Relaxed structures: CrMoCN

In CrMoCN, one Mo atom in 9 was replaced by Ti, Sb or Bi. All runs used one cell of 36 atoms, in which the atoms and the lattice relaxed.

Ti substituting for Mo in CrMoCN (P3m1), 1 in 9, relaxed in PBE (VASP) (doubtful):
{"group": "R3m", "cell": {"a": 8.43, "c": 16.3}, "sites": [["C", "9b", 0.222, 0.111, 0.0223], ["C", "9b", 0.222, 0.111, 0.6882], ["C", "9b", 0.2222, 0.4443, 0.0215], ["Cr", "3a", 0, 0, 0.2771], ["Cr", "3a", 0, 0, 0.6117], ["Cr", "3a", 0, 0, 0.9465], ["Cr", "18c", 0.0003, 0.3347, 0.6119], ["Mo", "3a", 0, 0, 0.4441], ["Mo", "3a", 0, 0, 0.7778], ["Mo", "18c", 0.0015, 0.3335, 0.4445], ["N", "9b", 0.1105, 0.2211, 0.1986], ["N", "9b", 0.1106, 0.5553, 0.5333], ["N", "9b", 0.1108, 0.2217, 0.5333], ["Ti", "3a", 0, 0, 0.1132]]}

Sb substituting for Mo in CrMoCN (P3m1), 1 in 9, spin-polarized, relaxed in PBE (VASP) (doubtful):
{"group": "R3m", "cell": {"a": 8.516, "c": 16.432}, "sites": [["C", "9b", 0.2146, 0.4292, 0.6832], ["C", "9b", 0.2216, 0.4432, 0.3553], ["C", "9b", 0.2219, 0.4437, 0.0238], ["Cr", "3a", 0, 0, 0.2787], ["Cr", "3a", 0, 0, 0.6111], ["Cr", "3a", 0, 0, 0.9413], ["Cr", "18c", 0.012, 0.3359, 0.9457], ["Mo", "3a", 0, 0, 0.4454], ["Mo", "3a", 0, 0, 0.7758], ["Mo", "18c", 0.0086, 0.3344, 0.4444], ["N", "9b", 0.1032, 0.5516, 0.8737], ["N", "9b", 0.1099, 0.5549, 0.5325], ["N", "9b", 0.111, 0.222, 0.5329], ["Sb", "3a", 0, 0, 0.1028]]}

Bi substituting for Mo in CrMoCN (P3m1), 1 in 9, spin-polarized, relaxed in PBE (VASP) (doubtful):
{"group": "R3m", "cell": {"a": 8.582, "c": 16.46}, "sites": [["Bi", "3a", 0, 0, 0.1055], ["C", "9b", 0.2102, 0.4204, 0.6802], ["C", "9b", 0.2218, 0.4435, 0.3554], ["C", "9b", 0.2218, 0.4436, 0.0249], ["Cr", "3a", 0, 0, 0.2802], ["Cr", "3a", 0, 0, 0.6112], ["Cr", "3a", 0, 0, 0.9391], ["Cr", "18c", 0.0186, 0.3351, 0.9457], ["Mo", "3a", 0, 0, 0.4463], ["Mo", "3a", 0, 0, 0.7742], ["Mo", "18c", 0.0127, 0.3346, 0.444], ["N", "9b", 0.0964, 0.5482, 0.8778], ["N", "9b", 0.1099, 0.5549, 0.5318], ["N", "9b", 0.111, 0.222, 0.5317]]}
